Relaxed structures: ZrSHCl

In ZrSHCl, a fraction x of the S atoms was replaced by Se. Every composition used one cell of 12 atoms with 3 of these sites, and the atoms and the lattice relaxed.

Zr3SeS2H3Cl3 (Cm), relaxed in r2SCAN+D3(BJ):
{"group": "Cm", "cell": {"a": 6.082, "b": 10.534, "c": 6.791, "beta": 107.29}, "sites": [["Cl", "2a", 0.0748, 0.5, 0.7267], ["Cl", "4b", 0.0753, 0.1673, 0.7232], ["H", "2a", 0.4935, 0.5, 0.9852], ["H", "4b", 0.4962, 0.1659, 0.9862], ["S", "4b", 0.2474, 0.1666, 0.2432], ["Se", "2a", 0.2553, 0.5, 0.2674], ["Zr", "2a", 0.3295, 0, 0.9979], ["Zr", "4b", 0.3342, 0.3318, 0.9979]]}

Zr3SeS2H3Cl3 (Cm), relaxed in rVV10:
{"group": "Cm", "cell": {"a": 6.153, "b": 10.657, "c": 6.798, "beta": 107.47}, "sites": [["Cl", "2a", 0.0933, 0, 0.2769], ["Cl", "4b", 0.0924, 0.3326, 0.2807], ["H", "2a", 0.1737, 0.5, 0.0153], ["H", "4b", 0.1704, 0.1657, 0.0141], ["S", "4b", 0.4182, 0.1666, 0.7534], ["Se", "2a", 0.4097, 0.5, 0.7274], ["Zr", "2a", 0.3373, 0, 0.002], ["Zr", "4b", 0.3323, 0.3317, 0.002]]}

Zr3SeS2H3Cl3 (Cm), relaxed in HSE06+D3(BJ):
{"group": "Cm", "cell": {"a": 6.014, "b": 10.416, "c": 6.593, "beta": 107.62}, "sites": [["Cl", "2a", 0.0943, 0, 0.2793], ["Cl", "4b", 0.093, 0.3325, 0.2826], ["H", "2a", 0.1734, 0.5, 0.0151], ["H", "4b", 0.1703, 0.1658, 0.0136], ["S", "4b", 0.4171, 0.1666, 0.7503], ["Se", "2a", 0.4092, 0.5, 0.7262], ["Zr", "2a", 0.3373, 0, 0.0028], ["Zr", "4b", 0.3327, 0.3318, 0.0027]]}

Zr3Se2SH3Cl3 (Cm), relaxed in rVV10:
{"group": "Cm", "cell": {"a": 6.18, "b": 10.704, "c": 6.871, "beta": 107.37}, "sites": [["Cl", "2a", 0.0747, 0.5, 0.7193], ["Cl", "4b", 0.0742, 0.1661, 0.7232], ["H", "2a", 0.4971, 0.5, 0.9858], ["H", "4b", 0.494, 0.1676, 0.9847], ["S", "2a", 0.2464, 0.5, 0.2403], ["Se", "4b", 0.255, 0.1667, 0.2664], ["Zr", "2a", 0.3349, 0, 0.9947], ["Zr", "4b", 0.3299, 0.335, 0.9947]]}

Zr3Se2SH3Cl3 (Cm), relaxed in HSE06+D3(BJ):
{"group": "Cm", "cell": {"a": 6.037, "b": 10.457, "c": 6.659, "beta": 107.52}, "sites": [["Cl", "2a", 0.0925, 0, 0.2827], ["Cl", "4b", 0.0934, 0.334, 0.2792], ["H", "2a", 0.1696, 0.5, 0.0136], ["H", "4b", 0.1725, 0.1675, 0.0149], ["S", "2a", 0.419, 0.5, 0.7561], ["Se", "4b", 0.411, 0.1667, 0.7318], ["Zr", "2a", 0.3322, 0, 0.0059], ["Zr", "4b", 0.3369, 0.3349, 0.0059]]}

ZrSeHCl (R3m), relaxed in r2SCAN+D3(BJ):
{"group": "R3m", "cell": {"a": 3.542, "c": 19.817}, "sites": [["Cl", "3a", 0, 0, 0.7579], ["H", "3a", 0, 0, 0.3384], ["Se", "3a", 0, 0, 0.5812], ["Zr", "3a", 0, 0, 0.0027]]}

ZrSeHCl (R3m), relaxed in rVV10:
{"group": "R3m", "cell": {"a": 3.585, "c": 19.836}, "sites": [["Cl", "3a", 0, 0, 0.2409], ["H", "3a", 0, 0, 0.6615], ["Se", "3a", 0, 0, 0.4203], ["Zr", "3a", 0, 0, 0.9971]]}

ZrSeHCl (started in R3m), relaxed in HSE06+D3(BJ):
{"group": "Cm", "cell": {"a": 6.061, "b": 3.5, "c": 6.707, "beta": 107.55}, "sites": [["Cl", "2a", 0.24, 0, 0.7201], ["H", "2a", 0.1617, 0.5, 0.985], ["Se", "2a", 0.4212, 0, 0.2632], ["Zr", "2a", 0.497, 0.5, 0.991]]}
